Relaxed structures: PdSe2

One point defect at a time was put into PdSe2: Se vacancy; Pd-on-Se antisite; Pd vacancy. The perfect cell has 24 atoms. Its lattice was held, and the atoms relaxed.

A neutral Se vacancy in PdSe2 (Pa-3), 24-atom cell, relaxed in PBE (VASP):
{"group": "R3", "cell": {"a": 8.864, "c": 21.713}, "sites": [["Pd", "3a", 0, 0, 0.4987], ["Pd", "3a", 0, 0, 0.999], ["Pd", "9b", 0.1687, 0.338, 0.8329], ["Pd", "9b", 0.1714, 0.3433, 0.3329], ["Se", "3a", 0, 0, 0.2009], ["Se", "3a", 0, 0, 0.7004], ["Se", "3a", 0, 0, 0.8108], ["Se", "9b", 0.0159, 0.2577, 0.5655], ["Se", "9b", 0.0163, 0.2602, 0.0629], ["Se", "9b", 0.082, 0.6785, 0.6021], ["Se", "9b", 0.094, 0.6826, 0.0983]]}

A neutral Pd-on-Se antisite in PdSe2 (Pa-3), 24-atom cell, relaxed in PBE (VASP):
{"group": "R3", "cell": {"a": 8.864, "c": 21.713}, "sites": [["Pd", "3a", 0, 0, 0.3126], ["Pd", "3a", 0, 0, 0.499], ["Pd", "3a", 0, 0, 0.9979], ["Pd", "9b", 0.167, 0.8302, 0.8324], ["Pd", "9b", 0.1719, 0.3481, 0.3334], ["Se", "3a", 0, 0, 0.2017], ["Se", "3a", 0, 0, 0.6986], ["Se", "3a", 0, 0, 0.81], ["Se", "9b", 0.0125, 0.2567, 0.0633], ["Se", "9b", 0.0176, 0.2582, 0.5647], ["Se", "9b", 0.0823, 0.6792, 0.6017], ["Se", "9b", 0.096, 0.6843, 0.098]]}

A neutral Pd vacancy in PdSe2 (Pa-3), 24-atom cell, relaxed in PBE (VASP):
{"group": "R-3", "cell": {"a": 8.864, "c": 21.713}, "sites": [["Pd", "3a", 0, 0, 0], ["Pd", "9d", 0, 0.5, 0.5], ["Pd", "9e", 0, 0.5, 0], ["Se", "6c", 0, 0, 0.1946], ["Se", "6c", 0, 0, 0.3074], ["Se", "18f", 0.0131, 0.262, 0.5648], ["Se", "18f", 0.0245, 0.2586, 0.0654]]}
